Relaxed structures: CdGePAs

In CdGePAs, one Ge atom in 10 was replaced by Al, In or Sb. All runs used one cell of 40 atoms, in which the atoms and the lattice relaxed.

CdGePAs (C2), relaxed in r2SCAN:
{"group": "C2", "cell": {"a": 8.292, "b": 11.072, "c": 5.822, "beta": 134.59}, "sites": [["As", "4c", 0.25, 0.5, 0.0248], ["Cd", "2a", 0, 0.8662, 0], ["Cd", "2b", 0, 0.6338, 0.5], ["Ge", "2a", 0, 0.372, 0], ["Ge", "2b", 0, 0.128, 0.5], ["P", "4c", 0.2129, 0.25, 0.4629]]}

CdGePAs (C2), relaxed in r2SCAN+D3(BJ)-ATM:
{"group": "C2", "cell": {"a": 8.26, "b": 11.023, "c": 5.799, "beta": 134.59}, "sites": [["As", "4c", 0.25, 0.5, 0.0245], ["Cd", "2a", 0, 0.866, 0], ["Cd", "2b", 0, 0.634, 0.5], ["Ge", "2a", 0, 0.3721, 0], ["Ge", "2b", 0, 0.1279, 0.5], ["P", "4c", 0.2131, 0.25, 0.4631]]}

Al substituting for Ge in CdGePAs (C2), 1 in 10, relaxed in r2SCAN:
{"group": "C2", "cell": {"a": 18.408, "b": 11.102, "c": 13.034, "beta": 134.41}, "sites": [["Al", "2a", 0, 0.0799, 0], ["As", "4c", 0.0445, 0.4496, 0.2044], ["As", "4c", 0.0561, 0.9484, 0.1944], ["As", "4c", 0.1448, 0.951, 0.605], ["As", "4c", 0.1552, 0.449, 0.5957], ["As", "4c", 0.2467, 0.4519, 0.0039], ["Cd", "2a", 0, 0.5839, 0], ["Cd", "2b", 0, 0.3158, 0.5], ["Cd", "4c", 0.0976, 0.8169, 0.8977], ["Cd", "4c", 0.0979, 0.0798, 0.3959], ["Cd", "4c", 0.2, 0.3162, 0.2978], ["Cd", "4c", 0.2005, 0.5867, 0.7989], ["Ge", "2b", 0, 0.8219, 0.5], ["Ge", "4c", 0.101, 0.5774, 0.4012], ["Ge", "4c", 0.1026, 0.3233, 0.9026], ["Ge", "4c", 0.1997, 0.8207, 0.3019], ["Ge", "4c", 0.1999, 0.0788, 0.8008], ["P", "4c", 0.0347, 0.6991, 0.6772], ["P", "4c", 0.0645, 0.2007, 0.7222], ["P", "4c", 0.1361, 0.2015, 0.0769], ["P", "4c", 0.1648, 0.7003, 0.1224], ["P", "4c", 0.238, 0.698, 0.482]]}

Al substituting for Ge in CdGePAs (C2), 1 in 10, relaxed in PBEsol:
{"group": "C2", "cell": {"a": 18.257, "b": 11.112, "c": 12.929, "beta": 134.35}, "sites": [["Al", "2a", 0, 0.08, 0], ["As", "4c", 0.0453, 0.4494, 0.2035], ["As", "4c", 0.0551, 0.9485, 0.1948], ["As", "4c", 0.1457, 0.9511, 0.6042], ["As", "4c", 0.1544, 0.4489, 0.5966], ["As", "4c", 0.2475, 0.4519, 0.0029], ["Cd", "2a", 0, 0.5847, 0], ["Cd", "2b", 0, 0.3149, 0.5], ["Cd", "4c", 0.0977, 0.8159, 0.8976], ["Cd", "4c", 0.0977, 0.0807, 0.3959], ["Cd", "4c", 0.2, 0.5874, 0.7984], ["Cd", "4c", 0.2002, 0.3155, 0.2982], ["Ge", "2b", 0, 0.8223, 0.5], ["Ge", "4c", 0.1011, 0.577, 0.4012], ["Ge", "4c", 0.1027, 0.3236, 0.9026], ["Ge", "4c", 0.1996, 0.821, 0.3019], ["Ge", "4c", 0.2, 0.0785, 0.801], ["P", "4c", 0.0357, 0.6991, 0.6788], ["P", "4c", 0.0634, 0.2007, 0.7206], ["P", "4c", 0.1374, 0.2013, 0.0788], ["P", "4c", 0.1636, 0.7005, 0.1205], ["P", "4c", 0.2393, 0.6979, 0.4839]]}

Al substituting for Ge in CdGePAs (C2), 1 in 10, relaxed in r2SCAN+D3(BJ)-ATM:
{"group": "C2", "cell": {"a": 18.342, "b": 11.052, "c": 12.984, "beta": 134.43}, "sites": [["Al", "2a", 0, 0.0799, 0], ["As", "4c", 0.0445, 0.4496, 0.2044], ["As", "4c", 0.0561, 0.9484, 0.1944], ["As", "4c", 0.1449, 0.951, 0.605], ["As", "4c", 0.1552, 0.449, 0.5958], ["As", "4c", 0.2467, 0.4519, 0.0038], ["Cd", "2a", 0, 0.584, 0], ["Cd", "2b", 0, 0.3158, 0.5], ["Cd", "4c", 0.0975, 0.8167, 0.8976], ["Cd", "4c", 0.0977, 0.08, 0.3958], ["Cd", "4c", 0.1999, 0.3161, 0.2979], ["Cd", "4c", 0.2004, 0.5869, 0.7988], ["Ge", "2b", 0, 0.822, 0.5], ["Ge", "4c", 0.101, 0.5773, 0.4012], ["Ge", "4c", 0.1027, 0.3234, 0.9027], ["Ge", "4c", 0.1997, 0.8207, 0.3021], ["Ge", "4c", 0.1999, 0.0787, 0.8008], ["P", "4c", 0.0348, 0.6991, 0.6773], ["P", "4c", 0.0645, 0.2008, 0.7221], ["P", "4c", 0.1361, 0.2015, 0.0769], ["P", "4c", 0.1648, 0.7003, 0.1223], ["P", "4c", 0.2381, 0.6979, 0.4821]]}

Al substituting for Ge in CdGePAs (C2), 1 in 10, relaxed in HSE06:
{"group": "C2", "cell": {"a": 18.463, "b": 11.085, "c": 13.066, "beta": 134.44}, "sites": [["Al", "2a", 0, 0.0803, 0], ["As", "4c", 0.0442, 0.4495, 0.2046], ["As", "4c", 0.0562, 0.9483, 0.1943], ["As", "4c", 0.1448, 0.9508, 0.6054], ["As", "4c", 0.1554, 0.449, 0.5954], ["As", "4c", 0.2464, 0.452, 0.004], ["Cd", "2a", 0, 0.5834, 0], ["Cd", "2b", 0, 0.3164, 0.5], ["Cd", "4c", 0.0977, 0.8175, 0.8979], ["Cd", "4c", 0.0978, 0.0792, 0.396], ["Cd", "4c", 0.1998, 0.3164, 0.2978], ["Cd", "4c", 0.2005, 0.5865, 0.7988], ["Ge", "2b", 0, 0.8218, 0.5], ["Ge", "4c", 0.101, 0.5777, 0.4011], ["Ge", "4c", 0.1027, 0.3231, 0.9026], ["Ge", "4c", 0.1997, 0.8207, 0.3021], ["Ge", "4c", 0.2, 0.079, 0.8008], ["P", "4c", 0.0347, 0.6991, 0.6771], ["P", "4c", 0.0647, 0.2007, 0.7224], ["P", "4c", 0.1361, 0.2015, 0.0769], ["P", "4c", 0.1649, 0.7003, 0.1227], ["P", "4c", 0.2378, 0.6978, 0.4817]]}

In substituting for Ge in CdGePAs (C2), 1 in 10, relaxed in r2SCAN:
{"group": "C2", "cell": {"a": 18.46, "b": 11.179, "c": 13.061, "beta": 134.4}, "sites": [["As", "4c", 0.0435, 0.451, 0.2044], ["As", "4c", 0.0578, 0.9377, 0.204], ["As", "4c", 0.1432, 0.9527, 0.6046], ["As", "4c", 0.1558, 0.4483, 0.5967], ["As", "4c", 0.2486, 0.454, 0.0034], ["Cd", "2a", 0, 0.5835, 0], ["Cd", "2b", 0, 0.3163, 0.5], ["Cd", "4c", 0.0964, 0.0799, 0.3953], ["Cd", "4c", 0.1002, 0.8113, 0.8995], ["Cd", "4c", 0.1989, 0.5879, 0.7966], ["Cd", "4c", 0.2014, 0.322, 0.3015], ["Ge", "2b", 0, 0.8218, 0.5], ["Ge", "4c", 0.1022, 0.5768, 0.4032], ["Ge", "4c", 0.1045, 0.327, 0.9024], ["Ge", "4c", 0.1989, 0.0788, 0.8009], ["Ge", "4c", 0.202, 0.8168, 0.3055], ["In", "2a", 0, 0.079, 0], ["P", "4c", 0.0331, 0.6978, 0.6746], ["P", "4c", 0.0647, 0.2019, 0.7228], ["P", "4c", 0.1439, 0.2117, 0.0831], ["P", "4c", 0.1658, 0.698, 0.1242], ["P", "4c", 0.2403, 0.6958, 0.4859]]}

In substituting for Ge in CdGePAs (C2), 1 in 10, relaxed in PBEsol:
{"group": "C2", "cell": {"a": 18.308, "b": 11.183, "c": 12.956, "beta": 134.34}, "sites": [["As", "4c", 0.0443, 0.4508, 0.2034], ["As", "4c", 0.0566, 0.9383, 0.2042], ["As", "4c", 0.144, 0.9528, 0.6037], ["As", "4c", 0.155, 0.4484, 0.5976], ["As", "4c", 0.2494, 0.4537, 0.0024], ["Cd", "2a", 0, 0.5844, 0], ["Cd", "2b", 0, 0.3156, 0.5], ["Cd", "4c", 0.0963, 0.081, 0.3954], ["Cd", "4c", 0.1004, 0.8104, 0.8994], ["Cd", "4c", 0.1985, 0.5885, 0.7964], ["Cd", "4c", 0.2017, 0.3213, 0.3019], ["Ge", "2b", 0, 0.8221, 0.5], ["Ge", "4c", 0.1024, 0.5765, 0.4032], ["Ge", "4c", 0.1045, 0.327, 0.9025], ["Ge", "4c", 0.1991, 0.0785, 0.8012], ["Ge", "4c", 0.2018, 0.8174, 0.3051], ["In", "2a", 0, 0.0788, 0], ["P", "4c", 0.034, 0.6978, 0.6761], ["P", "4c", 0.0636, 0.2019, 0.7211], ["P", "4c", 0.1448, 0.211, 0.085], ["P", "4c", 0.1645, 0.6982, 0.1222], ["P", "4c", 0.2416, 0.6961, 0.4875]]}

In substituting for Ge in CdGePAs (C2), 1 in 10, relaxed in r2SCAN+D3(BJ)-ATM:
{"group": "C2", "cell": {"a": 18.391, "b": 11.126, "c": 13.009, "beta": 134.39}, "sites": [["As", "4c", 0.0435, 0.4511, 0.2044], ["As", "4c", 0.0576, 0.9376, 0.204], ["As", "4c", 0.1433, 0.9527, 0.6046], ["As", "4c", 0.1558, 0.4482, 0.5967], ["As", "4c", 0.2487, 0.454, 0.0032], ["Cd", "2a", 0, 0.5837, 0], ["Cd", "2b", 0, 0.3162, 0.5], ["Cd", "4c", 0.0963, 0.0802, 0.3952], ["Cd", "4c", 0.1004, 0.8108, 0.8995], ["Cd", "4c", 0.1989, 0.5881, 0.7965], ["Cd", "4c", 0.2013, 0.322, 0.3017], ["Ge", "2b", 0, 0.8219, 0.5], ["Ge", "4c", 0.1023, 0.5768, 0.4033], ["Ge", "4c", 0.1045, 0.3272, 0.9024], ["Ge", "4c", 0.199, 0.0787, 0.801], ["Ge", "4c", 0.202, 0.8169, 0.3055], ["In", "2a", 0, 0.079, 0], ["P", "4c", 0.0331, 0.6977, 0.6745], ["P", "4c", 0.0647, 0.2019, 0.7227], ["P", "4c", 0.1439, 0.2119, 0.0832], ["P", "4c", 0.1658, 0.698, 0.1242], ["P", "4c", 0.2404, 0.6957, 0.486]]}

In substituting for Ge in CdGePAs (C2), 1 in 10, relaxed in HSE06:
{"group": "C2", "cell": {"a": 18.511, "b": 11.173, "c": 13.086, "beta": 134.44}, "sites": [["As", "4c", 0.0433, 0.4508, 0.2046], ["As", "4c", 0.0578, 0.9378, 0.2038], ["As", "4c", 0.1433, 0.9524, 0.6052], ["As", "4c", 0.1558, 0.4484, 0.5961], ["As", "4c", 0.2482, 0.4539, 0.0035], ["Cd", "2a", 0, 0.583, 0], ["Cd", "2b", 0, 0.3169, 0.5], ["Cd", "4c", 0.0966, 0.0794, 0.3958], ["Cd", "4c", 0.1004, 0.812, 0.8997], ["Cd", "4c", 0.1987, 0.5876, 0.7965], ["Cd", "4c", 0.2012, 0.322, 0.3015], ["Ge", "2b", 0, 0.8217, 0.5], ["Ge", "4c", 0.1023, 0.5773, 0.403], ["Ge", "4c", 0.1044, 0.3267, 0.9022], ["Ge", "4c", 0.1992, 0.0792, 0.8011], ["Ge", "4c", 0.202, 0.8171, 0.3054], ["In", "2a", 0, 0.0795, 0], ["P", "4c", 0.0329, 0.6979, 0.6744], ["P", "4c", 0.0648, 0.2017, 0.7228], ["P", "4c", 0.144, 0.2114, 0.083], ["P", "4c", 0.1659, 0.6981, 0.1244], ["P", "4c", 0.2401, 0.6959, 0.4853]]}

Sb substituting for Ge in CdGePAs (C2), 1 in 10, relaxed in r2SCAN:
{"group": "C2", "cell": {"a": 18.546, "b": 11.213, "c": 13.098, "beta": 134.42}, "sites": [["As", "4c", 0.0438, 0.451, 0.2042], ["As", "4c", 0.0582, 0.9384, 0.2074], ["As", "4c", 0.1438, 0.9505, 0.605], ["As", "4c", 0.1551, 0.4491, 0.5952], ["As", "4c", 0.2466, 0.4525, 0.0038], ["Cd", "2a", 0, 0.5833, 0], ["Cd", "2b", 0, 0.3175, 0.5], ["Cd", "4c", 0.0981, 0.0844, 0.4009], ["Cd", "4c", 0.1034, 0.8117, 0.9028], ["Cd", "4c", 0.1963, 0.5843, 0.7956], ["Cd", "4c", 0.2013, 0.3226, 0.3048], ["Ge", "2b", 0, 0.8216, 0.5], ["Ge", "4c", 0.1013, 0.5777, 0.4015], ["Ge", "4c", 0.1017, 0.3264, 0.8978], ["Ge", "4c", 0.1996, 0.0782, 0.8003], ["Ge", "4c", 0.2038, 0.8169, 0.3047], ["P", "4c", 0.0334, 0.6995, 0.6761], ["P", "4c", 0.0651, 0.2007, 0.7218], ["P", "4c", 0.1449, 0.211, 0.0847], ["P", "4c", 0.165, 0.6975, 0.123], ["P", "4c", 0.2384, 0.6969, 0.4824], ["Sb", "2a", 0, 0.0785, 0]]}

Sb substituting for Ge in CdGePAs (C2), 1 in 10, relaxed in PBEsol:
{"group": "C2", "cell": {"a": 18.399, "b": 11.216, "c": 12.994, "beta": 134.36}, "sites": [["As", "4c", 0.0446, 0.451, 0.2033], ["As", "4c", 0.0574, 0.9387, 0.2086], ["As", "4c", 0.1447, 0.9503, 0.604], ["As", "4c", 0.1542, 0.4494, 0.596], ["As", "4c", 0.2473, 0.4521, 0.003], ["Cd", "2a", 0, 0.5842, 0], ["Cd", "2b", 0, 0.3167, 0.5], ["Cd", "4c", 0.0982, 0.0857, 0.4011], ["Cd", "4c", 0.1035, 0.8112, 0.903], ["Cd", "4c", 0.1964, 0.585, 0.7959], ["Cd", "4c", 0.2011, 0.3214, 0.3045], ["Ge", "2b", 0, 0.8219, 0.5], ["Ge", "4c", 0.1012, 0.5775, 0.4012], ["Ge", "4c", 0.1014, 0.3264, 0.8975], ["Ge", "4c", 0.1997, 0.0778, 0.8003], ["Ge", "4c", 0.2038, 0.8176, 0.3044], ["P", "4c", 0.0347, 0.6997, 0.678], ["P", "4c", 0.064, 0.2006, 0.72], ["P", "4c", 0.1459, 0.2105, 0.0864], ["P", "4c", 0.1637, 0.6975, 0.1211], ["P", "4c", 0.2393, 0.6973, 0.4837], ["Sb", "2a", 0, 0.0778, 0]]}

Sb substituting for Ge in CdGePAs (C2), 1 in 10, relaxed in r2SCAN+D3(BJ)-ATM:
{"group": "C2", "cell": {"a": 18.469, "b": 11.163, "c": 13.046, "beta": 134.41}, "sites": [["As", "4c", 0.0437, 0.4511, 0.2041], ["As", "4c", 0.0581, 0.938, 0.2076], ["As", "4c", 0.1438, 0.9506, 0.6048], ["As", "4c", 0.1551, 0.4491, 0.5953], ["As", "4c", 0.2468, 0.4528, 0.0036], ["Cd", "2a", 0, 0.5835, 0], ["Cd", "2b", 0, 0.3172, 0.5], ["Cd", "4c", 0.0979, 0.0845, 0.4005], ["Cd", "4c", 0.1035, 0.8113, 0.9028], ["Cd", "4c", 0.1963, 0.5847, 0.7954], ["Cd", "4c", 0.2013, 0.3225, 0.3047], ["Ge", "2b", 0, 0.8217, 0.5], ["Ge", "4c", 0.1013, 0.5776, 0.4015], ["Ge", "4c", 0.1019, 0.3267, 0.8979], ["Ge", "4c", 0.1996, 0.0781, 0.8003], ["Ge", "4c", 0.2039, 0.8169, 0.3049], ["P", "4c", 0.0334, 0.6995, 0.676], ["P", "4c", 0.0651, 0.2008, 0.7219], ["P", "4c", 0.1451, 0.2113, 0.0848], ["P", "4c", 0.165, 0.6975, 0.1231], ["P", "4c", 0.2386, 0.6968, 0.4827], ["Sb", "2a", 0, 0.0784, 0]]}

Sb substituting for Ge in CdGePAs (C2), 1 in 10, relaxed in HSE06:
{"group": "C2", "cell": {"a": 18.554, "b": 11.221, "c": 13.108, "beta": 134.47}, "sites": [["As", "4c", 0.0432, 0.4511, 0.2045], ["As", "4c", 0.0587, 0.9356, 0.2073], ["As", "4c", 0.1433, 0.9514, 0.6051], ["As", "4c", 0.1556, 0.4486, 0.5955], ["As", "4c", 0.2476, 0.4547, 0.0034], ["Cd", "2a", 0, 0.5826, 0], ["Cd", "2b", 0, 0.3173, 0.5], ["Cd", "4c", 0.0967, 0.0817, 0.3981], ["Cd", "4c", 0.1032, 0.8113, 0.9025], ["Cd", "4c", 0.1961, 0.5859, 0.7944], ["Cd", "4c", 0.2014, 0.3233, 0.304], ["Ge", "2b", 0, 0.8216, 0.5], ["Ge", "4c", 0.102, 0.5773, 0.4025], ["Ge", "4c", 0.1037, 0.3277, 0.8998], ["Ge", "4c", 0.1992, 0.0787, 0.8004], ["Ge", "4c", 0.2041, 0.8154, 0.3063], ["P", "4c", 0.0323, 0.6993, 0.6745], ["P", "4c", 0.0654, 0.2016, 0.7229], ["P", "4c", 0.1464, 0.2134, 0.0847], ["P", "4c", 0.1657, 0.6972, 0.1243], ["P", "4c", 0.2398, 0.6954, 0.4846], ["Sb", "2a", 0, 0.0793, 0]]}
